Relaxed structures: Sn4S5Se3

Biaxial strain was applied to Sn4S5Se3 in the (0001) plane. Positive strain is tensile. The atoms and the rest of the lattice relaxed, so that the only stress is the imposed one.

Sn4S5Se3 (P3m1), relaxed in LDA (CP2K):
{"group": "P3m1", "cell": {"a": 3.695, "c": 23.091}, "sites": [["S", "1a", 0, 0, 0.6293], ["S", "1b", "1/3", "2/3", 0.8701], ["S", "1c", "2/3", "1/3", 0.2499], ["S", "1c", "2/3", "1/3", 0.7544], ["S", "1c", "2/3", "1/3", 0.9951], ["Se", "1a", 0, 0, 0.1179], ["Se", "1b", "1/3", "2/3", 0.3716], ["Se", "1c", "2/3", "1/3", 0.5101], ["Sn", "1a", 0, 0, 0.4407], ["Sn", "1a", 0, 0, 0.9323], ["Sn", "1b", "1/3", "2/3", 0.1867], ["Sn", "1b", "1/3", "2/3", 0.6918]]}

Sn4S5Se3 (P3m1), +1% biaxial strain in the (0001) plane, relaxed in PBE+D3(BJ) (GPAW):
{"group": "P3m1", "cell": {"a": 3.763, "c": 23.394}, "sites": [["S", "1a", 0, 0, 0.6294], ["S", "1b", "1/3", "2/3", 0.8722], ["S", "1c", "2/3", "1/3", 0.2494], ["S", "1c", "2/3", "1/3", 0.7529], ["S", "1c", "2/3", "1/3", 0.9956], ["Se", "1a", 0, 0, 0.1186], ["Se", "1b", "1/3", "2/3", 0.3712], ["Se", "1c", "2/3", "1/3", 0.5091], ["Sn", "1a", 0, 0, 0.44], ["Sn", "1a", 0, 0, 0.9336], ["Sn", "1b", "1/3", "2/3", 0.1871], ["Sn", "1b", "1/3", "2/3", 0.6911]]}

Sn4S5Se3 (P3m1), +1% biaxial strain in the (0001) plane, relaxed in LDA (CP2K):
{"group": "P3m1", "cell": {"a": 3.733, "c": 22.854}, "sites": [["S", "1a", 0, 0, 0.6291], ["S", "1b", "1/3", "2/3", 0.8699], ["S", "1c", "2/3", "1/3", 0.2501], ["S", "1c", "2/3", "1/3", 0.7545], ["S", "1c", "2/3", "1/3", 0.9952], ["Se", "1a", 0, 0, 0.1178], ["Se", "1b", "1/3", "2/3", 0.3715], ["Se", "1c", "2/3", "1/3", 0.5105], ["Sn", "1a", 0, 0, 0.4408], ["Sn", "1a", 0, 0, 0.9322], ["Sn", "1b", "1/3", "2/3", 0.1867], ["Sn", "1b", "1/3", "2/3", 0.6917]]}

Sn4S5Se3 (P3m1), +2% biaxial strain in the (0001) plane, relaxed in PBE+D3(BJ) (GPAW):
{"group": "P3m1", "cell": {"a": 3.8, "c": 23.183}, "sites": [["S", "1a", 0, 0, 0.6294], ["S", "1b", "1/3", "2/3", 0.8721], ["S", "1c", "2/3", "1/3", 0.2494], ["S", "1c", "2/3", "1/3", 0.7528], ["S", "1c", "2/3", "1/3", 0.9954], ["Se", "1a", 0, 0, 0.1185], ["Se", "1b", "1/3", "2/3", 0.3712], ["Se", "1c", "2/3", "1/3", 0.5094], ["Sn", "1a", 0, 0, 0.4401], ["Sn", "1a", 0, 0, 0.9335], ["Sn", "1b", "1/3", "2/3", 0.1871], ["Sn", "1b", "1/3", "2/3", 0.6911]]}

Sn4S5Se3 (P3m1), +2% biaxial strain in the (0001) plane, relaxed in LDA (CP2K):
{"group": "P3m1", "cell": {"a": 3.769, "c": 22.614}, "sites": [["S", "1a", 0, 0, 0.6289], ["S", "1b", "1/3", "2/3", 0.8696], ["S", "1c", "2/3", "1/3", 0.2504], ["S", "1c", "2/3", "1/3", 0.7546], ["S", "1c", "2/3", "1/3", 0.995], ["Se", "1a", 0, 0, 0.1176], ["Se", "1b", "1/3", "2/3", 0.3716], ["Se", "1c", "2/3", "1/3", 0.5111], ["Sn", "1a", 0, 0, 0.4411], ["Sn", "1a", 0, 0, 0.9319], ["Sn", "1b", "1/3", "2/3", 0.1867], ["Sn", "1b", "1/3", "2/3", 0.6915]]}

Sn4S5Se3 (P3m1), +3% biaxial strain in the (0001) plane, relaxed in PBE+D3(BJ) (GPAW):
{"group": "P3m1", "cell": {"a": 3.838, "c": 22.956}, "sites": [["S", "1a", 0, 0, 0.6294], ["S", "1b", "1/3", "2/3", 0.8719], ["S", "1c", "2/3", "1/3", 0.2495], ["S", "1c", "2/3", "1/3", 0.7528], ["S", "1c", "2/3", "1/3", 0.9952], ["Se", "1a", 0, 0, 0.1184], ["Se", "1b", "1/3", "2/3", 0.3714], ["Se", "1c", "2/3", "1/3", 0.5098], ["Sn", "1a", 0, 0, 0.4404], ["Sn", "1a", 0, 0, 0.9332], ["Sn", "1b", "1/3", "2/3", 0.1871], ["Sn", "1b", "1/3", "2/3", 0.691]]}

Sn4S5Se3 (P3m1), +3% biaxial strain in the (0001) plane, relaxed in LDA (CP2K):
{"group": "P3m1", "cell": {"a": 3.806, "c": 22.365}, "sites": [["S", "1a", 0, 0, 0.6286], ["S", "1b", "1/3", "2/3", 0.8693], ["S", "1c", "2/3", "1/3", 0.2506], ["S", "1c", "2/3", "1/3", 0.7546], ["S", "1c", "2/3", "1/3", 0.995], ["Se", "1a", 0, 0, 0.1174], ["Se", "1b", "1/3", "2/3", 0.3716], ["Se", "1c", "2/3", "1/3", 0.5117], ["Sn", "1a", 0, 0, 0.4413], ["Sn", "1a", 0, 0, 0.9317], ["Sn", "1b", "1/3", "2/3", 0.1867], ["Sn", "1b", "1/3", "2/3", 0.6914]]}

Sn4S5Se3 (P3m1), +3% biaxial strain in the (0001) plane, other dimensions held, relaxed in PBE+D3(BJ) (GPAW):
{"group": "P3m1", "cell": {"a": 3.838, "c": 23.589}, "sites": [["S", "1a", 0, 0, 0.6308], ["S", "1b", "1/3", "2/3", 0.8736], ["S", "1c", "2/3", "1/3", 0.2479], ["S", "1c", "2/3", "1/3", 0.7513], ["S", "1c", "2/3", "1/3", 0.9941], ["Se", "1a", 0, 0, 0.12], ["Se", "1b", "1/3", "2/3", 0.3727], ["Se", "1c", "2/3", "1/3", 0.5078], ["Sn", "1a", 0, 0, 0.4401], ["Sn", "1a", 0, 0, 0.9336], ["Sn", "1b", "1/3", "2/3", 0.1871], ["Sn", "1b", "1/3", "2/3", 0.691]]}

Sn4S5Se3 (P3m1), +3% biaxial strain in the (0001) plane, other dimensions held, relaxed in LDA (CP2K):
{"group": "P3m1", "cell": {"a": 3.806, "c": 23.101}, "sites": [["S", "1a", 0, 0, 0.6311], ["S", "1b", "1/3", "2/3", 0.8707], ["S", "1c", "2/3", "1/3", 0.2485], ["S", "1c", "2/3", "1/3", 0.7533], ["S", "1c", "2/3", "1/3", 0.9928], ["Se", "1a", 0, 0, 0.1193], ["Se", "1b", "1/3", "2/3", 0.3734], ["Se", "1c", "2/3", "1/3", 0.5094], ["Sn", "1a", 0, 0, 0.4412], ["Sn", "1a", 0, 0, 0.9314], ["Sn", "1b", "1/3", "2/3", 0.1867], ["Sn", "1b", "1/3", "2/3", 0.6921]]}
